Relaxed structures: Li2HgSnS2Te2

Shear strain was applied to Li2HgSnS2Te2 between [010] and [001]. The strain is the decrease of the right angle between them, in hundredths of a radian. Indices refer to the conventional cell of the ordered crystal (C2). Only the atoms relaxed in the strained cells.

Li2HgSnS2Te2 (C2), +1.8% shear strain between [010] and [001], relaxed in HSE06 (VASP):
8
Lattice="-5.8921 2.9329 -3.1035 5.9454 3.0401 -3.1036 -0.0537 -6.0062 0.0051" pbc="T T T"
S -1.209 1.578 -4.766
Te 1.655 -1.316 -4.723
Li -2.335 -3.043 -3.086
Hg 3.139 -2.979 -3.084
Sn -5.772 -0.077 -3.099
Li -0.169 -0.018 -3.092
Te 1.707 1.304 -1.507
S -1.242 -1.627 -1.448

Li2HgSnS2Te2 (C2), +1.8% shear strain between [010] and [001], relaxed in PBEsol (GPAW):
8
Lattice="-5.8383 2.8912 -3.113 5.8912 2.9969 -3.1131 -0.0532 -5.9187 0.0074" pbc="T T T"
S -1.209 1.544 -4.787
Te 1.65 -1.251 -4.724
Li -2.283 -2.998 -3.09
Hg 3.097 -2.932 -3.09
Sn -5.693 -0.075 -3.109
Li -0.214 -0.017 -3.099
Te 1.704 1.24 -1.525
S -1.24 -1.588 -1.444

Li2HgSnS2Te2 (C2), +1.8% shear strain between [010] and [001], relaxed in r2SCAN (VASP):
8
Lattice="-5.8848 2.9391 -3.1148 5.938 3.0465 -3.115 -0.0536 -6.015 0.009" pbc="T T T"
S -1.204 1.586 -4.779
Te 1.661 -1.299 -4.733
Li -2.312 -3.052 -3.09
Hg 3.114 -2.982 -3.086
Sn -5.758 -0.071 -3.109
Li -0.197 -0.014 -3.109
S -1.237 -1.626 -1.456
Te 1.71 1.289 -1.511

Li2HgSnS2Te2 (C2), +3.6% shear strain between [010] and [001], relaxed in HSE06 (VASP):
8
Lattice="-5.8654 2.8792 -3.1035 5.9721 3.0937 -3.1037 -0.1074 -6.0062 0.0051" pbc="T T T"
S -1.193 1.569 -4.772
Te 1.628 -1.305 -4.738
Li -2.36 -3.067 -3.072
Hg 3.11 -2.936 -3.069
Sn -5.773 -0.136 -3.096
Li -0.168 -0.022 -3.081
S -1.259 -1.635 -1.454
Te 1.733 1.317 -1.521

Li2HgSnS2Te2 (C2), +3.6% shear strain between [010] and [001], relaxed in PBEsol (GPAW):
8
Lattice="-5.8119 2.8384 -3.1129 5.9176 3.0497 -3.1132 -0.1064 -5.9187 0.0074" pbc="T T T"
S -1.193 1.537 -4.793
Te 1.623 -1.241 -4.74
Li -2.31 -3.022 -3.075
Hg 3.069 -2.89 -3.074
Sn -5.693 -0.135 -3.108
Li -0.213 -0.019 -3.088
Te 1.731 1.251 -1.54
S -1.257 -1.595 -1.45

Li2HgSnS2Te2 (C2), +3.6% shear strain between [010] and [001], relaxed in r2SCAN (VASP):
8
Lattice="-5.8581 2.8855 -3.1147 5.9647 3.1002 -3.115 -0.1073 -6.015 0.009" pbc="T T T"
Te 1.634 -1.288 -4.76
S -1.187 1.571 -4.782
Li -2.335 -3.073 -3.081
Hg 3.078 -2.931 -3.07
Sn -5.768 -0.133 -3.108
Li -0.174 -0.026 -3.088
S -1.261 -1.633 -1.461
Te 1.737 1.306 -1.523

Li2HgSnS2Te2 (C2), +5.4% shear strain between [010] and [001], relaxed in HSE06 (VASP):
8
Lattice="-5.8387 2.8256 -3.1034 5.9988 3.1473 -3.1037 -0.1611 -6.0062 0.0051" pbc="T T T"
Te 1.603 -1.293 -4.756
S -1.177 1.558 -4.777
Li -2.377 -3.086 -3.065
Hg 3.078 -2.893 -3.054
Sn -5.775 -0.196 -3.093
Li -0.168 -0.029 -3.069
S -1.278 -1.643 -1.457
Te 1.758 1.329 -1.533

Li2HgSnS2Te2 (C2), +5.4% shear strain between [010] and [001], relaxed in PBEsol (GPAW):
8
Lattice="-5.7854 2.7856 -3.1129 5.944 3.1026 -3.1133 -0.1597 -5.9187 0.0074" pbc="T T T"
Te 1.597 -1.232 -4.756
S -1.178 1.529 -4.799
Li -2.336 -3.046 -3.059
Hg 3.041 -2.848 -3.058
Sn -5.694 -0.195 -3.108
Li -0.212 -0.021 -3.078
Te 1.758 1.262 -1.554
S -1.273 -1.602 -1.456

Li2HgSnS2Te2 (C2), +5.4% shear strain between [010] and [001], relaxed in r2SCAN (VASP):
8
Lattice="-5.8315 2.8318 -3.1146 5.9913 3.1539 -3.1151 -0.1609 -6.015 0.009" pbc="T T T"
Te 1.611 -1.283 -4.78
S -1.174 1.564 -4.785
Li -2.358 -3.081 -3.067
Sn -5.77 -0.197 -3.107
Li -0.171 -0.035 -3.083
Hg 3.047 -2.889 -3.05
S -1.276 -1.638 -1.463
Te 1.758 1.313 -1.54
